Relaxed structures from a DFT study of C on O's site in In2O3 (Ia-3); C relaxed off the site, like an interstitial beside a vacancy

They can include metastable forms, forms that only their symmetry keeps from distorting, and reference structures, such as a clean host or a free molecule. Many lattices were held, and may come from another functional.

A supercell with the defect (1 C, 32 In and 47 O atoms, charge +4), relaxed in r2SCAN:
80
Lattice="0 0 -10.1756 0 10.1756 0 10.1756 0 0" pbc="T T T"
In 5.079 5.122 -10.151
In 7.637 7.283 -10.151
In 5.077 0 -10.095
In 7.563 2.309 -10.086
In 10.166 5.101 -10.098
In 2.587 7.939 -10.115
In 0.126 10.15 -10.092
O 3.604 1.337 -9.241
O 6.493 3.81 -9.173
O 1.426 6.441 -9.175
O 8.786 8.854 -9.215
O 9.209 1.427 -9.011
O 0.974 3.635 -8.849
O 3.735 4.118 -8.755
O 6.067 6.536 -8.829
O 4.111 8.749 -8.81
O 6.42 1.014 -8.733
O 8.828 6.072 -8.719
O 1.356 9.211 -8.666
In 5.082 2.596 -7.99
In 10.17 7.609 -7.955
In 7.935 10.154 -7.67
In 2.222 5.113 -7.638
In 7.284 5.098 -7.613
In 2.925 10.172 -7.63
In 10.153 2.585 -7.329
In 5.074 7.606 -7.294
O 1.42 1.067 -6.466
O 4.184 1.404 -6.497
O 8.83 4.112 -6.509
O 3.76 6.054 -6.507
O 6.426 9.178 -6.524
O 6.061 3.642 -6.415
O 0.984 6.542 -6.416
O 9.17 8.721 -6.376
O 8.777 1.324 -6.157
O 1.434 3.768 -6.081
O 6.515 6.4 -6.069
O 3.635 8.838 -6.046
In 2.748 2.357 -5.285
In 0.144 10.106 -5.322
In 7.632 2.845 -5.117
In 5.13 5.099 -5.088
In 10.172 5.127 -5.134
In 2.575 7.264 -5.089
In 7.584 7.905 -5.138
In 5.055 10.148 -5.132
O 6.405 1.319 -4.117
O 3.718 3.781 -4.116
O 8.786 6.518 -4.076
O 1.392 8.825 -4.08
O 9.312 3.643 -3.799
O 6.058 8.695 -3.779
O 3.536 1.046 -3.73
O 6.506 4.088 -3.676
O 1.39 6.008 -3.678
O 4.144 6.518 -3.742
C 9.404 0.211 -3.276
O 8.784 9.238 -3.283
In 5.089 2.601 -2.884
In 0.132 7.469 -2.797
In 7.964 5.107 -2.55
In 2.947 5.111 -2.537
In 2.288 10.054 -2.517
In 6.896 10.144 -2.491
O 8.984 1.003 -2.356
In 0.082 2.82 -2.173
In 5.098 7.57 -2.176
O 1.402 4.218 -1.358
O 6.45 6.057 -1.412
O 3.815 9.203 -1.417
O 6.109 1.491 -1.288
O 4.133 3.666 -1.342
O 9.217 6.458 -1.314
O 1.001 8.745 -1.297
O 1.328 1.373 -1.216
O 8.742 3.686 -0.978
O 3.666 6.437 -0.957
O 6.48 8.829 -0.904
In 2.562 2.903 -0.013

A supercell with the defect (1 C, 64 In and 95 O atoms, charge +4), relaxed in r2SCAN:
160
Lattice="-10.1756 -10.1756 0 -10.1756 0 -10.1756 0 -10.1756 -10.1756" pbc="T T T"
O -11.602 -11.517 -19.332
O -14.302 -13.82 -19.013
O -16.62 -16.229 -18.936
In -13.077 -15.247 -17.8
In -12.407 -10.16 -17.82
In -15.291 -12.724 -17.482
In -10.197 -7.59 -17.482
O -16.613 -14.286 -16.683
O -13.92 -11.155 -16.691
O -16.155 -18.96 -16.647
O -14.317 -16.681 -16.601
O -8.743 -9.119 -16.612
O -11.176 -11.63 -16.525
O -13.856 -13.939 -16.257
O -18.915 -16.587 -16.243
O -11.553 -8.861 -16.231
In -17.597 -18 -15.457
In -10.037 -10.242 -15.47
In -12.741 -17.473 -15.286
In -15.255 -15.236 -15.256
In -17.817 -13.046 -15.262
In -12.778 -12.444 -15.317
O -13.911 -18.999 -14.3
O -16.664 -16.566 -14.277
O -11.57 -13.823 -14.267
O -8.783 -11.535 -14.272
O -13.864 -8.866 -14.305
O -14.289 -11.672 -13.956
O -11.02 -6.568 -13.964
O -11.163 -16.667 -13.944
O -8.791 -14.344 -13.869
O -16.238 -13.813 -13.921
O -6.659 -9.129 -13.901
O -13.917 -16.223 -13.844
O -19.01 -14.29 -13.831
O -11.559 -11.098 -13.443
C -10.923 -9.96 -13.379
In -15.263 -17.781 -13.049
In -10.053 -12.891 -12.994
In -12.386 -15.271 -12.718
In -17.442 -15.205 -12.714
In -7.894 -10.305 -12.701
In -13.473 -10.211 -12.677
In -2.887 -10.174 -12.726
In -12.389 -5.06 -12.729
In -10.181 -17.805 -12.395
In -5.052 -12.749 -12.389
O -11.368 -9.196 -12.442
In -15.301 -12.756 -12.345
In -10.097 -7.364 -12.326
O -11.53 -19.378 -11.603
O -8.83 -16.233 -11.611
O -13.915 -14.278 -11.601
O -6.393 -11.184 -11.596
O -16.592 -11.12 -11.598
O -11.141 -13.862 -11.503
O -19.385 -11.604 -11.495
O -9.189 -11.602 -11.509
O -4.139 -8.755 -11.535
O -14.235 -8.685 -11.463
O -6.069 -6.492 -11.529
O -8.784 -5.956 -11.528
O -11.151 -3.689 -11.511
O -8.835 -8.801 -11.389
O -11.605 -16.612 -11.161
O -6.516 -13.93 -11.168
O -3.646 -11.522 -11.156
O -16.696 -13.909 -11.117
O -13.898 -11.521 -11.082
O -11.617 -6.482 -11.15
In -7.643 -17.468 -10.189
In -10.183 -15.295 -10.166
In -5.111 -15.238 -10.173
In -12.717 -13.08 -10.168
In -17.827 -12.365 -10.163
In -5.067 -10.18 -10.176
In -0.011 -10.163 -10.17
In -2.553 -7.968 -10.19
In -7.608 -7.268 -10.179
In -5.081 -5.082 -10.162
In -12.726 -2.873 -10.163
In -7.577 -12.423 -10.135
In -15.305 -10.176 -10.103
In -10.052 -10.213 -10.109
In -12.79 -7.878 -10.084
In -10.185 -5.038 -10.115
O -11.576 -11.496 -9.27
O -6.57 -8.851 -9.263
O -8.76 -13.922 -9.215
O -16.7 -8.821 -9.184
O -13.864 -6.372 -9.179
O -3.663 -6.429 -9.208
O -8.747 -3.729 -9.17
O -11.135 -8.752 -9.031
O -9.218 -6.537 -8.861
O -9.197 -16.69 -8.827
O -14.284 -13.834 -8.831
O -16.258 -11.62 -8.812
O -6.049 -11.586 -8.836
O -3.768 -9.192 -8.752
O -0.985 -8.743 -8.819
O -11.52 -14.294 -8.744
O -8.796 -11.176 -8.737
O -13.916 -9.177 -8.737
O -6.433 -6.063 -8.75
O -11.532 -4.101 -8.729
O -8.86 -0.938 -8.689
In -10.185 -12.742 -7.977
In -15.271 -7.593 -7.985
In -5.095 -7.621 -7.986
In -10.18 -2.544 -7.959
In -7.97 -15.235 -7.652
In -12.394 -10.21 -7.661
In -17.442 -10.197 -7.633
In -7.285 -10.161 -7.633
In -7.967 -5.092 -7.627
In -2.887 -5.097 -7.629
In -10.184 -7.632 -7.317
In -5.084 -2.566 -7.285
O -8.86 -9.2 -6.55
O -11.159 -11.602 -6.465
O -13.934 -11.165 -6.533
O -6.084 -8.735 -6.459
O -11.532 -6.064 -6.538
O -1.342 -6.061 -6.492
O -6.419 -4.127 -6.521
O -9.199 -13.825 -6.438
O -4.098 -6.543 -6.429
O -9.209 -3.647 -6.416
O -6.524 -11.516 -6.075
O -11.627 -8.828 -6.148
O -8.758 -6.429 -6.083
O -3.651 -3.758 -6.055
O -6.539 -1.339 -6.034
In -10.17 -15.22 -5.109
In -12.721 -12.38 -5.097
In -10.183 -10.176 -5.111
In -5.125 -10.17 -5.141
In -7.649 -7.968 -5.099
In -2.527 -7.32 -5.099
In -10.19 -5.097 -5.119
In -5.063 -5.104 -5.102
In -7.599 -2.929 -5.099
In -5.09 -0.029 -5.091
O -8.76 -11.512 -4.111
O -6.494 -6.438 -4.138
O -1.429 -3.754 -4.106
O -9.211 -8.743 -3.768
O -11.53 -11.144 -3.688
O -6.413 -9.21 -3.659
O -3.68 -6.099 -3.673
O -6.038 -3.685 -3.747
O -4.13 -1.415 -3.749
In -10.178 -12.709 -2.876
In -5.098 -7.602 -2.909
In -7.982 -10.168 -2.547
In -7.262 -5.124 -2.548
O -3.742 -4.131 -1.419
O -6.04 -6.532 -1.34
O -8.758 -8.833 -0.979

A supercell with the defect (1 C, 32 In and 47 O atoms, charge +4), relaxed in HSE06:
80
Lattice="0 0 -10.1514 0 10.1514 0 10.1514 0 0" pbc="T T T"
In 7.532 2.305 -10.064
In 5.061 5.109 -10.13
In 10.138 5.092 -10.078
In 7.612 7.265 -10.131
In 2.575 7.915 -10.093
In 0.123 10.116 -10.064
In 5.056 10.15 -10.076
O 3.586 1.333 -9.226
O 6.468 3.8 -9.151
O 1.416 6.425 -9.151
O 8.758 8.83 -9.188
O 9.178 1.421 -9.008
O 0.963 3.626 -8.832
O 6.047 6.519 -8.811
O 4.091 8.728 -8.794
O 6.394 1.012 -8.718
O 3.718 4.105 -8.739
O 8.8 6.058 -8.705
O 1.346 9.183 -8.646
In 5.062 2.59 -7.975
In 10.137 7.586 -7.936
In 7.906 10.13 -7.657
In 2.21 5.099 -7.621
In 7.26 5.086 -7.599
In 2.911 10.146 -7.617
In 10.12 2.581 -7.316
In 5.054 7.587 -7.282
O 1.407 1.063 -6.451
O 4.163 1.4 -6.49
O 8.803 4.104 -6.496
O 3.742 6.043 -6.495
O 6.403 9.151 -6.514
O 6.041 3.635 -6.406
O 0.976 6.524 -6.401
O 9.139 8.701 -6.361
O 8.744 1.328 -6.164
O 1.427 3.754 -6.073
O 6.489 6.384 -6.061
O 3.619 8.818 -6.037
In 2.739 2.349 -5.28
In 0.135 10.082 -5.318
In 7.607 2.842 -5.111
In 5.109 5.087 -5.081
In 10.145 5.112 -5.122
In 2.562 7.247 -5.079
In 7.554 7.882 -5.132
In 5.034 10.123 -5.128
O 6.371 1.318 -4.113
O 3.704 3.77 -4.112
O 8.76 6.503 -4.069
O 1.382 8.806 -4.067
O 9.285 3.64 -3.79
O 6.034 8.677 -3.776
O 3.509 1.045 -3.727
O 6.487 4.078 -3.674
O 1.382 5.998 -3.67
O 4.126 6.499 -3.735
C 9.354 0.198 -3.302
O 8.742 9.208 -3.268
In 5.071 2.598 -2.885
In 0.126 7.45 -2.794
In 2.935 5.097 -2.535
In 7.938 5.099 -2.55
In 2.276 10.027 -2.51
In 6.866 10.119 -2.493
O 8.951 1.011 -2.407
In 0.064 2.816 -2.162
In 5.078 7.55 -2.174
O 1.392 4.2 -1.358
O 6.429 6.046 -1.411
O 3.798 9.177 -1.416
O 6.093 1.485 -1.292
O 4.115 3.657 -1.345
O 9.188 6.44 -1.315
O 0.995 8.72 -1.292
O 1.304 1.364 -1.224
O 8.709 3.679 -0.978
O 3.652 6.42 -0.96
O 6.455 8.809 -0.909
In 2.549 2.898 -0.016

A supercell with the defect (1 C, 32 In and 47 O atoms, charge +4), relaxed in PBEsol:
80
Lattice="0 0 -10.1698 0 10.1698 0 10.1698 0 0" pbc="T T T"
In 5.065 0.001 -10.094
In 7.55 2.307 -10.081
In 5.068 5.119 -10.149
In 10.15 5.096 -10.095
In 7.626 7.276 -10.149
In 2.577 7.936 -10.115
In 0.12 10.144 -10.088
O 3.597 1.337 -9.235
O 6.477 3.807 -9.17
O 1.415 6.437 -9.173
O 8.775 8.849 -9.214
O 9.194 1.424 -9.005
O 0.966 3.634 -8.847
O 3.723 4.115 -8.758
O 6.058 6.53 -8.827
O 4.101 8.745 -8.809
O 6.409 1.014 -8.732
O 8.814 6.071 -8.72
O 1.35 9.201 -8.669
In 5.069 2.594 -7.99
In 10.157 7.605 -7.956
In 7.927 10.15 -7.668
In 2.211 5.108 -7.638
In 7.27 5.095 -7.613
In 2.918 10.164 -7.63
In 10.137 2.584 -7.327
In 5.065 7.603 -7.292
O 1.411 1.066 -6.474
O 4.172 1.402 -6.495
O 8.815 4.11 -6.508
O 3.75 6.049 -6.506
O 6.417 9.173 -6.52
O 6.051 3.641 -6.417
O 0.979 6.536 -6.418
O 9.159 8.721 -6.379
O 8.765 1.329 -6.159
O 1.42 3.762 -6.083
O 6.5 6.398 -6.071
O 3.629 8.831 -6.05
In 2.735 2.351 -5.285
In 0.142 10.104 -5.321
In 7.618 2.846 -5.118
In 5.119 5.094 -5.09
In 10.156 5.126 -5.138
In 2.569 7.257 -5.09
In 7.572 7.903 -5.14
In 5.043 10.141 -5.129
O 6.39 1.32 -4.116
O 3.707 3.776 -4.117
O 8.776 6.516 -4.079
O 1.39 8.811 -4.079
O 9.288 3.655 -3.8
O 6.044 8.69 -3.782
O 3.526 1.044 -3.732
O 6.491 4.084 -3.681
O 1.384 5.999 -3.684
O 4.135 6.509 -3.744
C 9.383 0.185 -3.306
O 8.758 9.212 -3.267
In 5.077 2.597 -2.889
In 0.13 7.458 -2.802
In 7.952 5.105 -2.556
In 2.942 5.106 -2.541
In 2.273 10.048 -2.519
In 6.882 10.138 -2.489
O 8.975 1.024 -2.427
In 0.075 2.826 -2.181
In 5.086 7.566 -2.177
O 1.396 4.216 -1.358
O 6.44 6.054 -1.412
O 3.8 9.195 -1.416
O 6.096 1.491 -1.286
O 4.121 3.664 -1.346
O 9.202 6.45 -1.319
O 0.99 8.74 -1.301
O 1.311 1.371 -1.219
O 8.73 3.683 -0.981
O 3.657 6.432 -0.962
O 6.462 8.82 -0.904
In 2.552 2.9 -0.017
